Computed properties of LaYGa2O6 (P4/mmm)

This crystal was modelled from LaYAl2O6 (P4/mmm; itself made from LaAlO3 by substitution) by replacing Al by Ga.

Method
The DFT code relaxed the cell in PBEsol, with the DFT code's soft PAW datasets, plane waves to 420 eV, Gaussian smearing of 0.02 eV. That geometry also served for the hybrid HSEsol. A copy was also relaxed with the machine-learned potential MACE-MPA-0.

Computing times, on virtual CPUs of a shared Intel Xeon (Granite Rapids) server
Method | k-points | One run
PBEsol | 7×7×3 | 24 s on 1 CPU
r2SCAN | 7×7×3 | 16 s on 1 CPU
HSEsol | 4×4×2 | 2.7 min on 1 CPU
MACE-MPA-0 | n/a | under 1 s on 1 CPU
One run is the wall time to compute the 10-atom cell from scratch, at fixed geometry with those k-points, plus any analysis of its bands, orbitals and charges, which differs between methods.

A machine-learned potential finds that this structure, once disturbed, distorts and gains at least 165 meV per atom.

Structure
{"space_group": "P4/mmm (No. 123)", "abc_angstrom": [3.828, 3.828, 7.649], "angles": [90, 90, 90], "sites": [["O", "4i", 0, 0.5, 0.243], ["O", "1a", 0, 0, 0], ["O", "1b", 0, 0, 0.5], ["Ga", "2g", 0, 0, 0.2467], ["Y", "1c", 0.5, 0.5, 0], ["La", "1d", 0.5, 0.5, 0.5]]}

Ga has 6 O at 1.89 to 1.94 Å.

Properties
Property | Method and value
Band gap (eV) | PBEsol gives 3.01, HSEsol gives 4.40
Formation energy (eV/atom) | PBEsol gives −2.631, MACE-MPA-0 gives −2.684
Volume per atom (Å³) | PBEsol gives 11.21, MACE-MPA-0 gives 11.66
Bulk modulus (GPa) | PBEsol gives 198, MACE-MPA-0 gives 187
Harmonic-mean electron mass (m_e) | PBEsol gives 0.537
Shear modulus (GPa) | PBEsol gives 107, MACE-MPA-0 gives 94

In PBEsol the gap is indirect; the valence edge is mainly O p; the conduction edge is mainly Y d and La d.

Stability
At 0 K, PBEsol finds it unstable, with imaginary vibration at the zone centre (down to 148i cm⁻¹).